Relaxed structures: KLaTi2O6

In KLaTi2O6, one La atom in 4 was replaced by Ba or Hf. All runs used one cell of 40 atoms, in which the atoms and the lattice relaxed.

Ba substituting for La in KLaTi2O6 (P4/mmm), 1 in 4, spin-polarized, relaxed in r2SCAN (VASP):
{"group": "I4/mmm", "cell": {"a": 7.843, "c": 15.724}, "sites": [["Ba", "2a", 0, 0, 0], ["K", "4d", 0, 0.5, 0.25], ["K", "4e", 0, 0, 0.2493], ["La", "2b", 0, 0, 0.5], ["La", "4c", 0, 0.5, 0], ["O", "8f", 0.25, 0.25, 0.25], ["O", "8h", 0.2451, 0.2451, 0.5], ["O", "16n", 0, 0.2471, 0.3843], ["O", "16n", 0, 0.2592, 0.1182], ["Ti", "16m", 0.2497, 0.2497, 0.3713]]}

Ba substituting for La in KLaTi2O6 (P4/mmm), 1 in 4, spin-polarized, relaxed in PBEsol (VASP):
{"group": "I4/mmm", "cell": {"a": 7.806, "c": 15.641}, "sites": [["Ba", "2a", 0, 0, 0], ["K", "4d", 0, 0.5, 0.25], ["K", "4e", 0, 0, 0.2494], ["La", "2b", 0, 0, 0.5], ["La", "4c", 0, 0.5, 0], ["O", "8f", 0.25, 0.25, 0.25], ["O", "8h", 0.2456, 0.2456, 0.5], ["O", "16n", 0, 0.2469, 0.3851], ["O", "16n", 0, 0.2594, 0.1176], ["Ti", "16m", 0.2497, 0.2497, 0.3718]]}

Hf substituting for La in KLaTi2O6 (P4/mmm), 1 in 4, spin-polarized, relaxed in r2SCAN (VASP):
{"group": "I4/mmm", "cell": {"a": 7.814, "c": 15.455}, "sites": [["Hf", "2b", 0, 0, 0.5], ["K", "4d", 0, 0.5, 0.25], ["K", "4e", 0, 0, 0.2526], ["La", "2a", 0, 0, 0], ["La", "4c", 0, 0.5, 0], ["O", "8f", 0.25, 0.25, 0.25], ["O", "8h", 0.2217, 0.2217, 0], ["O", "16n", 0, 0.2303, 0.405], ["O", "16n", 0, 0.2625, 0.123], ["Ti", "16m", 0.2488, 0.2488, 0.1258]]}

Hf substituting for La in KLaTi2O6 (P4/mmm), 1 in 4, spin-polarized, relaxed in PBEsol (VASP):
{"group": "I4/mmm", "cell": {"a": 7.771, "c": 15.403}, "sites": [["Hf", "2b", 0, 0, 0.5], ["K", "4d", 0, 0.5, 0.25], ["K", "4e", 0, 0, 0.2522], ["La", "2a", 0, 0, 0], ["La", "4c", 0, 0.5, 0], ["O", "8f", 0.25, 0.25, 0.25], ["O", "8h", 0.2211, 0.2211, 0], ["O", "16n", 0, 0.2305, 0.4056], ["O", "16n", 0, 0.2629, 0.1229], ["Ti", "16m", 0.249, 0.249, 0.1256]]}
